SnZn5SeTe5 (Cm)

SnZn5SeTe5 was derived from SnGe5SeTe5 (Cm; itself made from GeTe by substitution) by replacing Ge by Zn.

The geometry is from r2SCAN (VASP, 500 eV cutoff) under symmetry constraints. Single-point runs followed with the hybrid HSE06 (VASP). Values from PBEsol (VASP) follow a separate relaxation.

Computing times, on virtual CPUs of a shared Intel Xeon server
Method | k-points | One run
r2SCAN (VASP) | 7×5×7 | 6.5 min on 16 CPUs
PBEsol (VASP) | 7×5×7 | 3.9 min on 8 CPUs
HSE06 (VASP) | 4×3×4 | 56 min on 16 CPUs
One run is the wall time to compute the 12-atom cell from scratch, at fixed geometry with those k-points, plus any analysis of its bands, orbitals and charges, which differs between methods.

An atom moved by 2.8 Å as the cell relaxed, so its bonds may not be those that it was built with. The cell's proportions changed by 46% as it relaxed. A machine-learned potential finds that this structure, once disturbed, distorts and gains at least 28 meV per atom. Spin-orbit coupling is left out of the properties listed below, though the crystal holds Te.

Method | Band gap (eV) | Formation energy (eV/atom) | Volume per atom (Å³) | Harmonic-mean electron mass (m_e)
r2SCAN | 0.86 | −0.372 | 29.03 | n/a
HSE06 | 1.21 | n/a | n/a | n/a
PBEsol | 0.51 | −0.257 | 27.79 | 0.254

In r2SCAN the gap is indirect; the valence edge is mainly Te p.

At 0 K, the machine-learned potential PET-OMAD-S finds it unstable, with imaginary vibration at the zone centre (down to 38i cm⁻¹).

The crystal is monoclinic, Cm (No. 8), with a = 24.227 Å, b = 4.186 Å, c = 6.872 Å, β = 90.5°. Its sites are Zn 2a (0.9567, 0, 0.098), 2a (0.6272, 0, 0.100), 2a (0.3902, 0, 0.640), 2a (0.1756, 0, 0.467), 2a (0.7499, 0, 0.657); Se 2a (0.9478, 0, 0.742); Sn 2a (0.5164, 0, 0.523); Te 2a (0.0651, 0, 0.218), 2a (0.7259, 0, 0.268), 2a (0.4098, 0, 0.257), 2a (0.6390, 0, 0.723), 2a (0.2965, 0, 0.807).